Relaxed structures: W2MoGe2Si4

A uniaxial stress strained W2MoGe2Si4 along [010]. Positive strain is tensile. Indices refer to the conventional cell of the ordered crystal (Cm). The atoms and the rest of the lattice relaxed, so that the only stress is the imposed one.

W2MoGe2Si4 (Cm), relaxed in PBEsol:
{"group": "Cm", "cell": {"a": 8.565, "b": 3.232, "c": 9.719, "beta": 112.2}, "sites": [["Ge", "2a", 0.1656, 0.5, 0.5585], ["Ge", "2a", 0.3343, 0, 0.4402], ["Mo", "2a", 0.4977, 0.5, 0.3263], ["Si", "2a", 0.1621, 0.5, 0.2157], ["Si", "2a", 0.1658, 0.5, 0.89], ["Si", "2a", 0.3346, 0, 0.1113], ["Si", "2a", 0.3374, 0, 0.784], ["W", "2a", 0.0001, 0, 0.0002], ["W", "2a", 0.0023, 0, 0.6738]]}

W2MoGe2Si4 (Cm), -1.5% uniaxial strain along [010], relaxed in PBEsol:
{"group": "Cm", "cell": {"a": 8.586, "b": 3.183, "c": 9.761, "beta": 112.24}, "sites": [["Ge", "2a", 0.1655, 0.5, 0.5583], ["Ge", "2a", 0.3346, 0, 0.4403], ["Mo", "2a", 0.498, 0.5, 0.326], ["Si", "2a", 0.1623, 0.5, 0.2157], ["Si", "2a", 0.1658, 0.5, 0.8902], ["Si", "2a", 0.3345, 0, 0.1113], ["Si", "2a", 0.3372, 0, 0.784], ["W", "2a", 0, 0, 0.0002], ["W", "2a", 0.0021, 0, 0.6741]]}

W2MoGe2Si4 (Cm), -3% uniaxial strain along [010], relaxed in PBEsol:
{"group": "Cm", "cell": {"a": 8.609, "b": 3.135, "c": 9.805, "beta": 112.28}, "sites": [["Ge", "2a", 0.1654, 0.5, 0.5582], ["Ge", "2a", 0.3348, 0, 0.4403], ["Mo", "2a", 0.4983, 0.5, 0.3257], ["Si", "2a", 0.1625, 0.5, 0.2157], ["Si", "2a", 0.1658, 0.5, 0.8903], ["Si", "2a", 0.3345, 0, 0.1112], ["Si", "2a", 0.3369, 0, 0.7841], ["W", "2a", 0.0019, 0, 0.6743], ["W", "2a", 0.5, 0.5, 0.0002]]}

W2MoGe2Si4 (Cm), -4.5% uniaxial strain along [010], relaxed in PBEsol:
{"group": "Cm", "cell": {"a": 8.635, "b": 3.086, "c": 9.859, "beta": 112.32}, "sites": [["Ge", "2a", 0.1652, 0.5, 0.558], ["Ge", "2a", 0.3351, 0, 0.4403], ["Mo", "2a", 0.4985, 0.5, 0.3251], ["Si", "2a", 0.1627, 0.5, 0.2158], ["Si", "2a", 0.1658, 0.5, 0.8905], ["Si", "2a", 0.3345, 0, 0.1111], ["Si", "2a", 0.3366, 0, 0.7841], ["W", "2a", 0.0016, 0, 0.6749], ["W", "2a", 0.4999, 0.5, 0.0002]]}

W2MoGe2Si4 (Cm), -4.5% uniaxial strain along [010], other dimensions held, relaxed in PBEsol:
{"group": "Cm", "cell": {"a": 8.565, "b": 3.086, "c": 9.719, "beta": 112.2}, "sites": [["Ge", "2a", 0.1656, 0.5, 0.558], ["Ge", "2a", 0.3346, 0, 0.4403], ["Mo", "2a", 0.4985, 0.5, 0.3258], ["Si", "2a", 0.1632, 0.5, 0.2162], ["Si", "2a", 0.1662, 0.5, 0.8906], ["Si", "2a", 0.3341, 0, 0.1111], ["Si", "2a", 0.3362, 0, 0.7838], ["W", "2a", 0.0016, 0, 0.6742], ["W", "2a", 0.5, 0.5, 0.0002]]}
